Relaxed structures: Ag10In3SnSb2

One point defect at a time was put into Ag10In3SnSb2: Ag vacancy (site 1 of 10); In vacancy (next to 10 Ag and 2 Sb); O interstitial. The perfect cell has 32 atoms. Its lattice was held, and the atoms relaxed.

A neutral Ag vacancy (site 1 of 10) in Ag10In3SnSb2 (Pm), 32-atom cell, relaxed in r2SCAN:
31
Lattice="0 -8.574 0 -8.4353 4.287 -1.1218 3.1161 4.287 -8.7153" pbc="T T T"
Ag -3.791 4.287 -7.788
Ag -3.727 0 -7.702
Sb -5.945 2.143 -7.725
Sb -5.945 6.431 -7.725
Ag -1.695 -2.159 -7.402
Ag -1.695 2.159 -7.402
Ag 0.465 0 -7.152
Ag 0.312 4.287 -7.109
Sn -4.029 4.287 -4.974
Sn -4.094 0 -4.882
Ag -6.073 -2.077 -4.785
Ag -6.073 2.077 -4.785
Sb -1.809 -2.126 -4.564
Sb -1.809 2.126 -4.564
In 0.54 0 -4.362
In 0.53 -4.287 -4.277
Ag -6.281 4.287 -2.99
Ag -4.169 -2.167 -2.686
Ag -4.169 2.167 -2.686
Ag -2.117 -4.287 -2.418
Ag -2.237 0 -2.404
Ag -0.074 -6.504 -2.213
Ag -0.074 -2.07 -2.213
Ag -6.597 -2.164 -1.052
Ag -6.597 2.164 -1.052
In -4.591 0 -0.75
In -4.481 -4.287 -0.649
Ag -2.377 -6.424 -0.352
In -0.034 -4.287 -0.391
Ag -2.377 -2.15 -0.352
In -0.285 0 -0.174

A neutral Ag vacancy (site 1 of 10) in Ag10In3SnSb2 (Pm), 32-atom cell, relaxed in PBEsol:
31
Lattice="0 -8.4897 0 -8.2745 4.2448 -1.1283 3.0397 4.2448 -8.6382" pbc="T T T"
Ag -3.739 4.245 -7.757
Ag -3.695 0 -7.679
Sb -5.853 2.12 -7.584
Sb -5.853 6.37 -7.584
Ag -1.705 -2.138 -7.377
Ag -1.705 2.138 -7.377
Ag 0.41 0 -7.054
Ag 0.28 4.245 -7.026
Sn -4.001 4.245 -4.978
Sn -4.055 0 -4.889
Ag -5.96 -2.058 -4.686
Ag -5.96 2.058 -4.686
Sb -1.747 -2.11 -4.581
Sb -1.747 2.11 -4.581
In 0.55 0 -4.291
In 0.544 -4.245 -4.225
Ag -6.157 4.245 -2.939
Ag -4.04 -2.156 -2.671
Ag -4.04 2.156 -2.671
Ag -2.057 -4.245 -2.479
Ag -2.174 0 -2.464
Ag -0.11 -6.439 -2.189
Ag -0.11 -2.051 -2.189
Ag -6.489 -2.128 -1.077
Ag -6.489 2.128 -1.077
In -4.474 0 -0.776
In -4.373 -4.245 -0.661
In -0.091 -4.245 -0.378
Ag -2.31 -6.357 -0.335
Ag -2.31 -2.133 -0.335
In -0.304 0 -0.176

A neutral In vacancy (next to 10 Ag and 2 Sb) in Ag10In3SnSb2 (Pm), 32-atom cell, relaxed in r2SCAN:
31
Lattice="0 -8.574 0 -8.4353 4.287 -1.1218 3.1161 4.287 -8.7153" pbc="T T T"
Ag -3.827 0 -7.851
Sb -5.886 2.061 -7.793
Sb -5.886 6.513 -7.793
Ag -3.739 4.287 -7.742
Ag -1.675 -2.149 -7.369
Ag -1.675 2.149 -7.369
Ag 0.526 4.287 -7.201
Ag 0.394 0 -7.098
Sn -4.011 0 -5.014
Sn -4.039 4.287 -4.954
Ag -6.069 -2.161 -4.907
Ag -6.069 2.161 -4.907
Sb -1.804 -2.14 -4.514
Sb -1.804 2.14 -4.514
In 0.48 -4.287 -4.374
In 0.47 0 -4.302
Ag -6.267 0 -3.002
Ag -6.373 4.287 -2.934
Ag -4.211 -2.133 -2.693
Ag -4.211 2.133 -2.693
Ag -2.209 -4.287 -2.411
Ag -2.105 0 -2.322
Ag -0.016 -6.502 -2.135
Ag -0.016 -2.072 -2.135
Ag -6.629 -2.137 -1.008
Ag -6.629 2.137 -1.008
In -4.538 -4.287 -0.655
In -4.463 0 -0.643
Ag -2.364 -6.419 -0.365
Ag -2.364 -2.155 -0.365
In -0.262 -4.287 -0.237

A neutral In vacancy (next to 10 Ag and 2 Sb) in Ag10In3SnSb2 (Pm), 32-atom cell, relaxed in PBEsol:
31
Lattice="0 -8.4897 0 -8.2745 4.2448 -1.1283 3.0397 4.2448 -8.6382" pbc="T T T"
Ag -3.75 0 -7.801
Sb -5.805 2.025 -7.691
Ag -3.701 4.245 -7.7
Sb -5.805 6.464 -7.691
Ag -1.681 -2.12 -7.33
Ag -1.681 2.12 -7.33
Ag 0.423 4.245 -7.084
Ag 0.365 0 -7.04
Sn -3.974 0 -5.006
Sn -3.997 4.245 -4.944
Ag -5.951 -2.137 -4.833
Ag -5.951 2.137 -4.833
Sb -1.748 -2.113 -4.515
Sb -1.748 2.113 -4.515
In 0.493 -4.245 -4.294
In 0.497 0 -4.274
Ag -6.142 0 -2.957
Ag -6.267 4.245 -2.895
Ag -4.099 -2.117 -2.681
Ag -4.099 2.117 -2.681
Ag -2.134 -4.245 -2.453
Ag -2.062 0 -2.374
Ag -0.039 -6.433 -2.122
Ag -0.039 -2.057 -2.122
Ag -6.525 -2.113 -1.013
Ag -6.525 2.113 -1.013
In -4.42 -4.245 -0.68
In -4.368 0 -0.657
Ag -2.302 -6.378 -0.36
Ag -2.302 -2.112 -0.36
In -0.283 -4.245 -0.242

A neutral O interstitial in Ag10In3SnSb2 (Pm), 32-atom cell, relaxed in r2SCAN:
33
Lattice="0 -8.574 0 -8.4353 4.287 -1.1218 3.1161 4.287 -8.7153" pbc="T T T"
In -1.244 -0.042 -9.249
Ag 0.786 -2.175 -9.002
Ag -3.936 4.355 -7.867
Ag -3.75 0.052 -7.825
Sb -5.845 1.975 -7.683
Ag -1.735 -2.518 -7.381
Ag -1.788 2.604 -7.335
Ag 0.55 4.239 -7.138
Ag -1.379 0.028 -6.461
Sb 2.089 1.77 -6.498
O 0.792 0.337 -5.943
Sn -3.938 4.32 -5.068
Sn -4.013 0.046 -4.964
Ag -5.945 -2.08 -4.815
Ag -5.974 2.151 -4.814
Sb -1.683 -2.183 -4.499
Sb -1.764 2.232 -4.46
In 0.598 -4.29 -4.358
In 0.595 -0.041 -3.899
Ag -6.32 0.019 -2.938
Ag -5.947 4.335 -2.929
Ag -4.03 -2.07 -2.718
Ag -4.063 2.091 -2.698
Ag -2.032 0 -2.371
Ag -2.167 -4.3 -2.349
Ag 0.039 -6.416 -2.139
Ag 0.009 -2.263 -2.129
Ag -6.472 -2.131 -1.057
Ag -6.497 2.199 -1.065
In -4.441 0.015 -0.76
Ag -2.386 -2.155 -0.336
In -0.348 -4.339 -0.172
In -0.109 -0.053 -0.24

A neutral O interstitial in Ag10In3SnSb2 (Pm), 32-atom cell, relaxed in PBEsol:
33
Lattice="0 -8.4897 0 -8.2745 4.2448 -1.1283 3.0397 4.2448 -8.6382" pbc="T T T"
In -1.207 -0.028 -9.155
Ag 0.765 -2.168 -8.932
Ag -3.691 0.038 -7.76
Ag -3.867 4.301 -7.849
Sb -5.751 1.999 -7.585
Ag -1.743 -2.454 -7.349
Ag -1.788 2.524 -7.312
Ag 0.485 4.217 -7.043
Ag -1.331 0.024 -6.362
Sb 2.099 1.819 -6.41
O 0.842 0.28 -5.927
Sn -3.922 4.263 -5.081
Sn -3.963 0.03 -4.946
Ag -5.845 -2.079 -4.742
Ag -5.868 2.125 -4.746
Sb -1.662 -2.19 -4.5
Sb -1.715 2.22 -4.465
In 0.606 -4.251 -4.291
In 0.58 -0.029 -3.871
Ag -6.203 0.016 -2.898
Ag -5.846 4.274 -2.881
Ag -3.948 -2.061 -2.692
Ag -3.967 2.074 -2.681
Ag -2.12 -4.252 -2.386
Ag -1.994 -0.001 -2.419
Ag 0.005 -6.347 -2.12
Ag -0.015 -2.216 -2.121
Ag -6.382 -2.126 -1.061
Ag -6.397 2.176 -1.065
In -4.343 0.012 -0.759
Ag -2.319 -2.109 -0.33
In -0.373 -4.279 -0.186
In -0.148 -0.047 -0.219
